Ga2Al2TeS3Se2 (P1)

Ga2Al2TeS3Se2 was derived from GaAlS2Se (Cm; itself made from Ga2S3 by substitution) by replacing 25% of the S by Te in an ordered pattern.

We optimised the atoms and lattice with plane-wave r2SCAN. For comparison we relaxed it with the hybrid HSE06 and PBEsol.

Computing times, on virtual CPUs of a shared AMD EPYC server
Method | k-points | One run
r2SCAN | 6×6×5 | 4.5 min on 1 CPU
PBEsol | 6×6×5 | 2.9 min on 1 CPU
HSE06 | 3×3×3 | 1.9 min on 1 CPU
HISS | 3×3×3 | 1.9 min on 1 CPU
One run is the wall time to compute the 10-atom cell from scratch, at fixed geometry with those k-points, plus any analysis of its bands, orbitals and charges, which differs between methods. Semilocal runs correct the energies, forces and stresses of HSE06 and HISS for a coarse k-mesh, and a single run's time leaves them out.

Spin-orbit coupling is left out of the properties listed below, though the crystal holds Te. The formation energy's elemental references include the S8 molecule. The HSE06 k-mesh is coarse, which can put its gap about 0.05 eV off.

Property | r2SCAN | HSE06 | PBEsol
Band gap (eV) | 2.23 | 2.79 | 1.68
Formation energy (eV/atom) | −0.861 | −0.835 | −0.693
Volume per atom (Å³) | 25.08 | 25.29 | 24.26
Harmonic-mean electron mass (m_e) | n/a | 0.261 | n/a
Harmonic-mean hole mass (m_e) | 1.24 | 1.20 | n/a

In r2SCAN the gap is indirect; the valence edge is mainly S p.

At 0 K, r2SCAN finds no imaginary vibration at the zone centre. Its r2SCAN energy of mixing from GaAlS2Se and GaAlTe2Se in the Cm structure is +15 meV/atom.

The crystal is triclinic (P1). Its primitive cell in fractional coordinates:
a, b, c = 6.697, 6.672, 6.843 Å; α, β, γ = 79.52°, 79.22°, 118.44°
Al 0.3605 0.6765 0.4953
Al 0.8409 0.1512 0.0199
Te 0.9589 0.2592 0.6099
S 0.4614 0.8091 0.1351
S 0.117 0.1148 0.1246
S 0.6205 0.6262 0.6135
Ga 0.653 0.3507 0.4994
Ga 0.1703 0.8475 0.011
Se 0.2796 0.9527 0.6269
Se 0.7879 0.462 0.1143

Al has 2 S at 2.19 to 2.32, 1 Se at 2.42 to 2.44 and 1 Te at 2.62 to 2.63 Å.